Relaxed structures: Sn2Sb2Te5

Biaxial strain was applied to Sn2Sb2Te5 in the (0001) plane. Positive strain is tensile. Indices refer to the conventional cell of the ordered crystal (R3m). The atoms and the rest of the lattice relaxed, so that the only stress is the imposed one.

Sn2Sb2Te5 (R3m), relaxed in LDA (CP2K):
{"group": "R3m", "cell": {"a": 4.3, "c": 53.386}, "sites": [["Sb", "3a", 0, 0, 0.3076], ["Sb", "3a", 0, 0, 0.9019], ["Sn", "3a", 0, 0, 0.0902], ["Sn", "3a", 0, 0, 0.4958], ["Te", "3a", 0, 0, 0.0052], ["Te", "3a", 0, 0, 0.2027], ["Te", "3a", 0, 0, 0.394], ["Te", "3a", 0, 0, 0.6036], ["Te", "3a", 0, 0, 0.799]]}

Sn2Sb2Te5 (R3m), -1% biaxial strain in the (0001) plane, relaxed in r2SCAN+rVV10 (VASP):
{"group": "R3m", "cell": {"a": 4.297, "c": 55.442}, "sites": [["Sb", "3a", 0, 0, 0.3068], ["Sb", "3a", 0, 0, 0.9023], ["Sn", "3a", 0, 0, 0.0896], ["Sn", "3a", 0, 0, 0.4962], ["Te", "3a", 0, 0, 0.0036], ["Te", "3a", 0, 0, 0.2041], ["Te", "3a", 0, 0, 0.394], ["Te", "3a", 0, 0, 0.6035], ["Te", "3a", 0, 0, 0.8]]}

Sn2Sb2Te5 (R3m), -1% biaxial strain in the (0001) plane, relaxed in rev-vdW-DF2 (VASP):
{"group": "R3m", "cell": {"a": 4.316, "c": 55.165}, "sites": [["Sb", "3a", 0, 0, 0.3077], ["Sb", "3a", 0, 0, 0.9026], ["Sn", "3a", 0, 0, 0.0891], ["Sn", "3a", 0, 0, 0.4959], ["Te", "3a", 0, 0, 0.0049], ["Te", "3a", 0, 0, 0.2039], ["Te", "3a", 0, 0, 0.3929], ["Te", "3a", 0, 0, 0.6039], ["Te", "3a", 0, 0, 0.7991]]}

Sn2Sb2Te5 (R3m), -1% biaxial strain in the (0001) plane, relaxed in LDA (CP2K):
{"group": "R3m", "cell": {"a": 4.257, "c": 53.935}, "sites": [["Sb", "3a", 0, 0, 0.0981], ["Sb", "3a", 0, 0, 0.6924], ["Sn", "3a", 0, 0, 0.5042], ["Sn", "3a", 0, 0, 0.91], ["Te", "3a", 0, 0, 0.201], ["Te", "3a", 0, 0, 0.3963], ["Te", "3a", 0, 0, 0.6062], ["Te", "3a", 0, 0, 0.7973], ["Te", "3a", 0, 0, 0.9946]]}

Sn2Sb2Te5 (R3m), +1% biaxial strain in the (0001) plane, relaxed in r2SCAN+rVV10 (VASP):
{"group": "R3m", "cell": {"a": 4.384, "c": 54.229}, "sites": [["Sb", "3a", 0, 0, 0.3067], ["Sb", "3a", 0, 0, 0.9021], ["Sn", "3a", 0, 0, 0.09], ["Sn", "3a", 0, 0, 0.4962], ["Te", "3a", 0, 0, 0.0034], ["Te", "3a", 0, 0, 0.2038], ["Te", "3a", 0, 0, 0.3945], ["Te", "3a", 0, 0, 0.6032], ["Te", "3a", 0, 0, 0.8]]}

Sn2Sb2Te5 (R3m), +1% biaxial strain in the (0001) plane, relaxed in rev-vdW-DF2 (VASP):
{"group": "R3m", "cell": {"a": 4.404, "c": 54.019}, "sites": [["Sb", "3a", 0, 0, 0.0976], ["Sb", "3a", 0, 0, 0.6925], ["Sn", "3a", 0, 0, 0.5041], ["Sn", "3a", 0, 0, 0.9106], ["Te", "3a", 0, 0, 0.2008], ["Te", "3a", 0, 0, 0.3963], ["Te", "3a", 0, 0, 0.6067], ["Te", "3a", 0, 0, 0.7962], ["Te", "3a", 0, 0, 0.9953]]}

Sn2Sb2Te5 (R3m), +1% biaxial strain in the (0001) plane, relaxed in LDA (CP2K):
{"group": "R3m", "cell": {"a": 4.343, "c": 52.855}, "sites": [["Sb", "3a", 0, 0, 0.3075], ["Sb", "3a", 0, 0, 0.9018], ["Sn", "3a", 0, 0, 0.0903], ["Sn", "3a", 0, 0, 0.4959], ["Te", "3a", 0, 0, 0.0051], ["Te", "3a", 0, 0, 0.2027], ["Te", "3a", 0, 0, 0.3942], ["Te", "3a", 0, 0, 0.6035], ["Te", "3a", 0, 0, 0.7991]]}

Sn2Sb2Te5 (R3m), +2% biaxial strain in the (0001) plane, relaxed in r2SCAN+rVV10 (VASP):
{"group": "R3m", "cell": {"a": 4.427, "c": 53.657}, "sites": [["Sb", "3a", 0, 0, 0.098], ["Sb", "3a", 0, 0, 0.6933], ["Sn", "3a", 0, 0, 0.5037], ["Sn", "3a", 0, 0, 0.9099], ["Te", "3a", 0, 0, 0.1999], ["Te", "3a", 0, 0, 0.3969], ["Te", "3a", 0, 0, 0.6054], ["Te", "3a", 0, 0, 0.7962], ["Te", "3a", 0, 0, 0.9967]]}

Sn2Sb2Te5 (R3m), +2% biaxial strain in the (0001) plane, relaxed in rev-vdW-DF2 (VASP):
{"group": "R3m", "cell": {"a": 4.447, "c": 53.465}, "sites": [["Sb", "3a", 0, 0, 0.0976], ["Sb", "3a", 0, 0, 0.6925], ["Sn", "3a", 0, 0, 0.5041], ["Sn", "3a", 0, 0, 0.9105], ["Te", "3a", 0, 0, 0.2008], ["Te", "3a", 0, 0, 0.3964], ["Te", "3a", 0, 0, 0.6066], ["Te", "3a", 0, 0, 0.7962], ["Te", "3a", 0, 0, 0.9954]]}

Sn2Sb2Te5 (R3m), +2% biaxial strain in the (0001) plane, relaxed in LDA (CP2K):
{"group": "R3m", "cell": {"a": 4.386, "c": 52.33}, "sites": [["Sb", "3a", 0, 0, 0.3074], ["Sb", "3a", 0, 0, 0.9018], ["Sn", "3a", 0, 0, 0.0903], ["Sn", "3a", 0, 0, 0.4959], ["Te", "3a", 0, 0, 0.005], ["Te", "3a", 0, 0, 0.2027], ["Te", "3a", 0, 0, 0.3943], ["Te", "3a", 0, 0, 0.6035], ["Te", "3a", 0, 0, 0.7991]]}

Sn2Sb2Te5 (R3m), +2% biaxial strain in the (0001) plane, other dimensions held, relaxed in r2SCAN+rVV10 (VASP):
{"group": "R3m", "cell": {"a": 4.427, "c": 54.813}, "sites": [["Sb", "3a", 0, 0, 0.0979], ["Sb", "3a", 0, 0, 0.6941], ["Sn", "3a", 0, 0, 0.5036], ["Sn", "3a", 0, 0, 0.9098], ["Te", "3a", 0, 0, 0.1991], ["Te", "3a", 0, 0, 0.3972], ["Te", "3a", 0, 0, 0.6048], ["Te", "3a", 0, 0, 0.7955], ["Te", "3a", 0, 0, 0.9979]]}

Sn2Sb2Te5 (R3m), +2% biaxial strain in the (0001) plane, other dimensions held, relaxed in rev-vdW-DF2 (VASP):
{"group": "R3m", "cell": {"a": 4.447, "c": 54.583}, "sites": [["Sb", "3a", 0, 0, 0.0976], ["Sb", "3a", 0, 0, 0.6932], ["Sn", "3a", 0, 0, 0.5038], ["Sn", "3a", 0, 0, 0.9105], ["Te", "3a", 0, 0, 0.2], ["Te", "3a", 0, 0, 0.3966], ["Te", "3a", 0, 0, 0.6061], ["Te", "3a", 0, 0, 0.7956], ["Te", "3a", 0, 0, 0.9966]]}

Sn2Sb2Te5 (R3m), +2% biaxial strain in the (0001) plane, other dimensions held, relaxed in LDA (CP2K):
{"group": "R3m", "cell": {"a": 4.386, "c": 53.379}, "sites": [["Sb", "3a", 0, 0, 0.3068], ["Sb", "3a", 0, 0, 0.9018], ["Sn", "3a", 0, 0, 0.0904], ["Sn", "3a", 0, 0, 0.496], ["Te", "3a", 0, 0, 0.0039], ["Te", "3a", 0, 0, 0.2032], ["Te", "3a", 0, 0, 0.3949], ["Te", "3a", 0, 0, 0.6032], ["Te", "3a", 0, 0, 0.7998]]}
